Relaxed structures: Sn2GeSeTe2

Shear strain was applied to Sn2GeSeTe2 between [1-100] and [0001]. The strain is the decrease of the right angle between them, in hundredths of a radian. Only the atoms relaxed in the strained cells.

Sn2GeSeTe2 (P3m1), +1.5% shear strain between [1-100] and [0001], relaxed in PBE (VASP):
{"group": "Cm", "cell": {"a": 7.516, "b": 4.339, "c": 10.999, "beta": 90.86}, "sites": [["Ge", "2a", 0.4945, 0.5, 0.5], ["Se", "2a", 0.3377, 0, 0.3316], ["Sn", "2a", 0.1656, 0.5, 0.1997], ["Sn", "2a", 0.3312, 0, 0.8389], ["Te", "2a", 0.0031, 0, 0.9959], ["Te", "2a", 0.1677, 0.5, 0.6339]]}

Sn2GeSeTe2 (P3m1), +3% shear strain between [1-100] and [0001], relaxed in PBE (VASP):
{"group": "Cm", "cell": {"a": 7.516, "b": 4.339, "c": 11.0, "beta": 91.72}, "sites": [["Ge", "2a", 0.4899, 0.5, 0.5001], ["Se", "2a", 0.3415, 0, 0.3316], ["Sn", "2a", 0.1644, 0.5, 0.1995], ["Sn", "2a", 0.3293, 0, 0.8388], ["Te", "2a", 0.006, 0, 0.9958], ["Te", "2a", 0.1689, 0.5, 0.6341]]}

Sn2GeSeTe2 (P3m1), +4.5% shear strain between [1-100] and [0001], relaxed in PBE (VASP):
{"group": "Cm", "cell": {"a": 7.517, "b": 4.339, "c": 11.001, "beta": 92.58}, "sites": [["Ge", "2a", 0.4859, 0.5, 0.5002], ["Se", "2a", 0.3447, 0, 0.3316], ["Sn", "2a", 0.1633, 0.5, 0.1993], ["Sn", "2a", 0.3276, 0, 0.8387], ["Te", "2a", 0.0087, 0, 0.9958], ["Te", "2a", 0.1698, 0.5, 0.6344]]}
